Relaxed structures: InAl5PAs5

In InAl5PAs5, a fraction x of the Al atoms was replaced by Ga. Every composition used one cell of 12 atoms with 5 of these sites, and the atoms and the lattice relaxed.

InAl5PAs5 (Cm), relaxed in r2SCAN (VASP):
{"group": "Cm", "cell": {"a": 17.598, "b": 4.042, "c": 8.072, "beta": 103.25}, "sites": [["Al", "2a", 0.0008, 0, 0.5017], ["Al", "2a", 0.167, 0.5, 0.3332], ["Al", "2a", 0.3351, 0, 0.1702], ["Al", "2a", 0.3355, 0, 0.6649], ["Al", "2a", 0.4989, 0.5, 0.9982], ["As", "2a", 0.0838, 0, 0.291], ["As", "2a", 0.2537, 0.5, 0.6171], ["As", "2a", 0.2538, 0.5, 0.1368], ["As", "2a", 0.4161, 0, 0.9588], ["As", "2a", 0.4191, 0, 0.4586], ["In", "2a", 0.1628, 0.5, 0.8319], ["P", "2a", 0.0734, 0, 0.7877]]}

InAl5PAs5 (Cm), relaxed in PBEsol (VASP):
{"group": "Cm", "cell": {"a": 17.584, "b": 4.045, "c": 8.074, "beta": 103.27}, "sites": [["Al", "2a", 0.001, 0, 0.002], ["Al", "2a", 0.1647, 0.5, 0.3349], ["Al", "2a", 0.1649, 0.5, 0.8301], ["Al", "2a", 0.3332, 0, 0.6669], ["Al", "2a", 0.4991, 0.5, 0.498], ["As", "2a", 0.081, 0.5, 0.5411], ["As", "2a", 0.0837, 0.5, 0.0413], ["As", "2a", 0.2464, 0, 0.864], ["As", "2a", 0.2466, 0, 0.3824], ["As", "2a", 0.4163, 0.5, 0.7091], ["In", "2a", 0.3374, 0, 0.1682], ["P", "2a", 0.4261, 0.5, 0.2121]]}

InAl5PAs5 (Cm), relaxed in WC (SIESTA):
{"group": "Cm", "cell": {"a": 17.68, "b": 4.066, "c": 8.117, "beta": 103.27}, "sites": [["Al", "2a", 0.0009, 0, 0.5018], ["Al", "2a", 0.1668, 0.5, 0.3331], ["Al", "2a", 0.3351, 0, 0.1699], ["Al", "2a", 0.3354, 0, 0.6652], ["Al", "2a", 0.4991, 0.5, 0.9982], ["As", "2a", 0.0838, 0, 0.2909], ["As", "2a", 0.2535, 0.5, 0.6174], ["As", "2a", 0.2537, 0.5, 0.1363], ["As", "2a", 0.4163, 0, 0.9587], ["As", "2a", 0.4191, 0, 0.4588], ["In", "2a", 0.1627, 0.5, 0.8318], ["P", "2a", 0.0737, 0, 0.7878]]}

InAl3Ga2PAs5 (Cm), relaxed in r2SCAN (VASP):
{"group": "Cm", "cell": {"a": 17.585, "b": 4.042, "c": 8.074, "beta": 103.29}, "sites": [["Al", "2a", 0.0008, 0, 0.5024], ["Al", "2a", 0.3351, 0, 0.1708], ["Al", "2a", 0.3353, 0, 0.664], ["As", "2a", 0.0838, 0, 0.2915], ["As", "2a", 0.2537, 0.5, 0.6176], ["As", "2a", 0.254, 0.5, 0.1357], ["As", "2a", 0.4157, 0, 0.9585], ["As", "2a", 0.4192, 0, 0.4586], ["Ga", "2a", 0.1672, 0.5, 0.3324], ["Ga", "2a", 0.499, 0.5, 0.9985], ["In", "2a", 0.1625, 0.5, 0.8318], ["P", "2a", 0.0736, 0, 0.788]]}

InAl3Ga2PAs5 (Cm), relaxed in PBEsol (VASP):
{"group": "Cm", "cell": {"a": 17.559, "b": 4.041, "c": 8.071, "beta": 103.31}, "sites": [["Al", "2a", 0.1648, 0.5, 0.3359], ["Al", "2a", 0.1649, 0.5, 0.8295], ["Al", "2a", 0.4989, 0.5, 0.4971], ["As", "2a", 0.0807, 0.5, 0.5412], ["As", "2a", 0.084, 0.5, 0.0415], ["As", "2a", 0.2463, 0, 0.8647], ["As", "2a", 0.2469, 0, 0.3826], ["As", "2a", 0.4161, 0.5, 0.709], ["Ga", "2a", 0.001, 0, 0.0015], ["Ga", "2a", 0.333, 0, 0.668], ["In", "2a", 0.3376, 0, 0.1682], ["P", "2a", 0.4261, 0.5, 0.211]]}

InAl3Ga2PAs5 (Cm), relaxed in WC (SIESTA):
{"group": "Cm", "cell": {"a": 17.67, "b": 4.066, "c": 8.119, "beta": 103.31}, "sites": [["Al", "2a", 0.1648, 0.5, 0.3359], ["Al", "2a", 0.1648, 0.5, 0.8294], ["Al", "2a", 0.4991, 0.5, 0.4972], ["As", "2a", 0.0807, 0.5, 0.5412], ["As", "2a", 0.0842, 0.5, 0.0416], ["As", "2a", 0.2461, 0, 0.8648], ["As", "2a", 0.2466, 0, 0.3822], ["As", "2a", 0.4163, 0.5, 0.7085], ["Ga", "2a", 0.001, 0, 0.0015], ["Ga", "2a", 0.333, 0, 0.6678], ["In", "2a", 0.3375, 0, 0.1683], ["P", "2a", 0.426, 0.5, 0.2116]]}

InAl2Ga3PAs5 (Cm), relaxed in PBEsol (VASP):
{"group": "Cm", "cell": {"a": 17.557, "b": 4.038, "c": 8.068, "beta": 103.36}, "sites": [["Al", "2a", 0.1652, 0.5, 0.8298], ["Al", "2a", 0.499, 0.5, 0.4968], ["As", "2a", 0.0807, 0.5, 0.5415], ["As", "2a", 0.0839, 0.5, 0.0415], ["As", "2a", 0.2465, 0, 0.8647], ["As", "2a", 0.2467, 0, 0.3823], ["As", "2a", 0.4161, 0.5, 0.7086], ["Ga", "2a", 0.001, 0, 0.0018], ["Ga", "2a", 0.1645, 0.5, 0.3358], ["Ga", "2a", 0.3329, 0, 0.6676], ["In", "2a", 0.3376, 0, 0.1685], ["P", "2a", 0.4261, 0.5, 0.2109]]}

InAl2Ga3PAs5 (Cm), relaxed in WC (SIESTA):
{"group": "Cm", "cell": {"a": 17.673, "b": 4.065, "c": 8.12, "beta": 103.34}, "sites": [["Al", "2a", 0.0009, 0, 0.503], ["Al", "2a", 0.3349, 0, 0.1703], ["As", "2a", 0.0837, 0, 0.2917], ["As", "2a", 0.2532, 0.5, 0.6179], ["As", "2a", 0.2538, 0.5, 0.1352], ["As", "2a", 0.4159, 0, 0.9588], ["As", "2a", 0.4195, 0, 0.4581], ["Ga", "2a", 0.1671, 0.5, 0.3323], ["Ga", "2a", 0.3356, 0, 0.6641], ["Ga", "2a", 0.4989, 0.5, 0.9983], ["In", "2a", 0.1625, 0.5, 0.8318], ["P", "2a", 0.074, 0, 0.7885]]}

InAlGa4PAs5 (Cm), relaxed in PBEsol (VASP):
{"group": "Cm", "cell": {"a": 17.544, "b": 4.035, "c": 8.065, "beta": 103.32}, "sites": [["Al", "2a", 0.499, 0.5, 0.4975], ["As", "2a", 0.0808, 0.5, 0.5415], ["As", "2a", 0.0839, 0.5, 0.0411], ["As", "2a", 0.2464, 0, 0.8652], ["As", "2a", 0.2467, 0, 0.3821], ["As", "2a", 0.4158, 0.5, 0.7088], ["Ga", "2a", 0.0011, 0, 0.0011], ["Ga", "2a", 0.1645, 0.5, 0.3355], ["Ga", "2a", 0.1649, 0.5, 0.8297], ["Ga", "2a", 0.3325, 0, 0.6676], ["In", "2a", 0.3377, 0, 0.1685], ["P", "2a", 0.4265, 0.5, 0.2112]]}

InAlGa4PAs5 (Cm), relaxed in WC (SIESTA):
{"group": "Cm", "cell": {"a": 17.669, "b": 4.064, "c": 8.121, "beta": 103.31}, "sites": [["Al", "2a", 0.0009, 0, 0.5024], ["As", "2a", 0.0839, 0, 0.2916], ["As", "2a", 0.2532, 0.5, 0.6179], ["As", "2a", 0.2535, 0.5, 0.1346], ["As", "2a", 0.4161, 0, 0.9588], ["As", "2a", 0.4195, 0, 0.4588], ["Ga", "2a", 0.1673, 0.5, 0.3324], ["Ga", "2a", 0.3352, 0, 0.1706], ["Ga", "2a", 0.3355, 0, 0.6643], ["Ga", "2a", 0.4989, 0.5, 0.9988], ["In", "2a", 0.1623, 0.5, 0.8314], ["P", "2a", 0.0736, 0, 0.7882]]}

InGa5PAs5 (Cm), relaxed in r2SCAN (VASP):
{"group": "Cm", "cell": {"a": 17.586, "b": 4.037, "c": 8.066, "beta": 103.25}, "sites": [["As", "2a", 0.0841, 0, 0.2912], ["As", "2a", 0.2535, 0.5, 0.618], ["As", "2a", 0.2536, 0.5, 0.1355], ["As", "2a", 0.4161, 0, 0.9592], ["As", "2a", 0.4191, 0, 0.4586], ["Ga", "2a", 0.0007, 0, 0.5015], ["Ga", "2a", 0.1675, 0.5, 0.3333], ["Ga", "2a", 0.3351, 0, 0.1709], ["Ga", "2a", 0.3356, 0, 0.6649], ["Ga", "2a", 0.4989, 0.5, 0.9981], ["In", "2a", 0.1624, 0.5, 0.8315], ["P", "2a", 0.0736, 0, 0.7875]]}

InGa5PAs5 (Cm), relaxed in PBEsol (VASP):
{"group": "Cm", "cell": {"a": 17.54, "b": 4.032, "c": 8.056, "beta": 103.27}, "sites": [["As", "2a", 0.0841, 0, 0.2911], ["As", "2a", 0.2534, 0.5, 0.6181], ["As", "2a", 0.2535, 0.5, 0.1353], ["As", "2a", 0.4161, 0, 0.9589], ["As", "2a", 0.4192, 0, 0.4586], ["Ga", "2a", 0.001, 0, 0.5019], ["Ga", "2a", 0.1674, 0.5, 0.3333], ["Ga", "2a", 0.3351, 0, 0.1705], ["Ga", "2a", 0.3356, 0, 0.6647], ["Ga", "2a", 0.4989, 0.5, 0.9981], ["In", "2a", 0.1622, 0.5, 0.8315], ["P", "2a", 0.0737, 0, 0.7879]]}

InGa5PAs5 (Cm), relaxed in WC (SIESTA):
{"group": "Cm", "cell": {"a": 17.672, "b": 4.063, "c": 8.117, "beta": 103.27}, "sites": [["As", "2a", 0.084, 0, 0.2911], ["As", "2a", 0.2533, 0.5, 0.6183], ["As", "2a", 0.2534, 0.5, 0.135], ["As", "2a", 0.4161, 0, 0.9589], ["As", "2a", 0.4191, 0, 0.4587], ["Ga", "2a", 0.0009, 0, 0.5019], ["Ga", "2a", 0.1673, 0.5, 0.3332], ["Ga", "2a", 0.3351, 0, 0.1705], ["Ga", "2a", 0.3355, 0, 0.6648], ["Ga", "2a", 0.4989, 0.5, 0.9981], ["In", "2a", 0.1623, 0.5, 0.8315], ["P", "2a", 0.0739, 0, 0.788]]}
